Computed properties of MoCrGaC (P-3m1)

This crystal was built from MoMnGaC (P-3m1) by replacing Mn by Cr.

How was it computed?
The geometry is from r2SCAN (our DFT code, 500 eV cutoff) under symmetry constraints. Values from the hybrid HISS (our DFT code), PBEsol (our DFT code) and the machine-learned potential PET-OMat-S follow a separate relaxation.

Computing times, on virtual CPUs of a shared AMD EPYC server
Method | k-points | One run
r2SCAN (our DFT code) | 16×16×3 | 41 s on 1 CPU
PBEsol (our DFT code) | 16×16×3 | 42 s on 1 CPU
r2SCAN (our DFT code, second run) | 16×16×3 | 30 s on 1 CPU
rMGGAC (VASP) | 16×16×3 | not given
HISS (our DFT code) | 13×13×3 | 53 s on 6 CPUs
PET-OMat-S | n/a | under 1 s on 1 CPU
One run is the wall time to compute the 8-atom cell from scratch, at fixed geometry with those k-points, plus any analysis of its bands, orbitals and charges, which differs between methods.

The properties listed below are for a state with no moment on Cr. The formation energy's elemental references include diamond-cubic C. HISS tends to make a metal's bands too wide and its moments too large, so a GGA is often nearer to measurement. HISS is a doubly range-separated hybrid on PBE, with exact exchange only at middle range. The density of states is a broadened average over interpolated bands, and can be 20% or more from the value at the Fermi level itself.

What does the calculation predict?
Formation energy (eV/atom): r2SCAN gives −0.075, PBEsol gives −0.180, PET-OMat-S gives −0.147
Volume per atom (Å³): r2SCAN gives 12.04, HISS gives 11.65, PBEsol gives 11.87, PET-OMat-S gives 12.36
Bulk modulus (GPa): r2SCAN gives 198, PBEsol gives 197, PET-OMat-S gives 162
Density of states at E_F (states/eV per atom): r2SCAN gives 0.69, HISS gives 0.33, PBEsol gives 0.76
Shear modulus (GPa): r2SCAN gives 106, PBEsol gives 106, PET-OMat-S gives 95
Debye temperature from elasticity (K): r2SCAN gives 530, PBEsol gives 529, PET-OMat-S gives 501

It has no band gap in r2SCAN, and the states at the Fermi level are mainly Cr d and Mo d. It has none in HISS either.

What is known of its stability?
At 0 K, PBEsol finds no imaginary vibration at the zone centre.

Where are the atoms?
{"space_group": "P-3m1 (No. 164)", "abc_angstrom": [2.938, 2.938, 12.884], "angles": [90, 90, 120], "sites": [["C", "1a", 0, 0, 0], ["C", "1b", 0, 0, 0.5], ["Cr", "2d", 0.3333, 0.6667, 0.4212], ["Ga", "2d", 0.6667, 0.3333, 0.2656], ["Mo", "2d", 0.3333, 0.6667, 0.0972]]}